CaLiPb (I4/mmm)

CaLiPb was modelled from CaMgBi (I4/mmm) by replacing Mg by Li, then replacing Bi by Pb.

The geometry is from r2SCAN (our DFT code, 500 eV cutoff) under symmetry constraints. Values from the hybrid HSE06 (our DFT code), PBEsol (our DFT code) and the machine-learned potential PET-OMAD-S follow a separate relaxation.

Computing times, on virtual CPUs of a shared AMD EPYC server
Method | k-points | One run
r2SCAN (our DFT code) | 8×8×8 | 43 s on 1 CPU
PBEsol (our DFT code) | 8×8×8 | 30 s on 1 CPU
r2SCAN+SOC (VASP) | 8×8×8 | not given
OFR2 (VASP) | 8×8×8 | not given
HSE06 (our DFT code) | 7×7×7 | 35 s on 6 CPUs
PET-OMAD-S | n/a | 1.3 s on 1 CPU
One run is the wall time to compute the 6-atom cell from scratch, at fixed geometry with those k-points, plus any analysis of its bands, orbitals and charges, which differs between methods.

HSE06 tends to make a metal's bands too wide and its moments too large, so a GGA is often nearer to measurement. The density of states is a broadened average over interpolated bands, and can be 20% or more from the value at the Fermi level itself.

The crystal is tetragonal (I4/mmm). Its primitive cell in extended XYZ format, in Å:
6
Lattice="0 -4.6806 0 -4.6806 0 0 2.3403 -2.3403 -7.4107" pbc="T T T"
Li 0 -2.34 0
Li -2.34 0 0
Ca -2.34 -2.34 -4.926
Ca 0 -4.681 -2.485
Pb -2.34 -2.34 -1.668
Pb 0 -4.681 -5.743

Formation energy (eV/atom): r2SCAN gives −0.492, HSE06 gives −0.441, PBEsol gives −0.416, PET-OMAD-S gives −0.439
Volume per atom (Å³): r2SCAN gives 27.06, HSE06 gives 27.38, PBEsol gives 26.39, PET-OMAD-S gives 26.22
Bulk modulus (GPa): HSE06 gives 27, PBEsol gives 30, PET-OMAD-S gives 29
Density of states at E_F (states/eV per atom): r2SCAN gives 0.61, HSE06 gives 0.50, PBEsol gives 0.66
Highest phonon at Γ (cm⁻¹): r2SCAN gives 349, HSE06 gives 347, PBEsol gives 362, PET-OMAD-S gives 365

It has no band gap in r2SCAN. It has none in HSE06 either.

At 0 K, r2SCAN finds no imaginary vibration at the zone centre.